Crystal record: MgCu3S3Se (Pm)

MgCu3S3Se was derived from MgZn3S3Se (Pm; itself made from ZnS by substitution) by replacing Zn by Cu.

Method
PBE: plane-wave DFT (VASP), gave the structure
PET-MAD-S 1.6: machine-learned potential, relaxed for itself

Computing times, on virtual CPUs of a shared server
Method | k-points | One run
PBE (VASP) | 6×10×6 | 5.2 min on 4 CPUs
PET-MAD-S 1.6 | n/a | under 1 s on 1 CPU
One run is the wall time to compute the 8-atom cell from scratch, at fixed geometry with those k-points, plus any analysis of its bands, orbitals and charges, which differs between methods.

The density of states is a broadened average over interpolated bands, and can be 20% or more from the value at the Fermi level itself. The formation energy's elemental references include the S8 molecule.

Properties
Property | Method and value
Formation energy (eV/atom) | PBE gives −0.406, PET-MAD-S 1.6 gives −0.529
Volume per atom (Å³) | PBE gives 19.85, PET-MAD-S 1.6 gives 19.26
Bulk modulus (GPa) | PET-MAD-S 1.6 gives 74
Density of states at E_F (states/eV per atom) | PBE gives 0.78

It has no band gap in PBE, and the states at the Fermi level are mainly Cu d and S p.

Stability
At 0 K, PET-MAD-S 1.6 finds no imaginary vibration in a supercell of 64 atoms.

Structure
The crystal is monoclinic (Pm). Its primitive cell in JSON:
{"lattice_angstrom": [[6.3594, 0.0, 0.0557], [0.0, 3.7801, 0.0], [0.0589, 0.0, 6.6071]], "species": ["Mg", "S", "S", "S", "Cu", "Cu", "Cu", "Se"], "fractional": [[0.5175, 0.0, 0.3403], [0.6351, 0.0, 0.6905], [0.1351, 0.5, 0.827], [0.635, 0.5, 0.1435], [0.9921, 0.0, 0.6907], [0.4899, 0.5, 0.8285], [0.9895, 0.5, 0.1417], [0.1058, 0.0, 0.3378]]}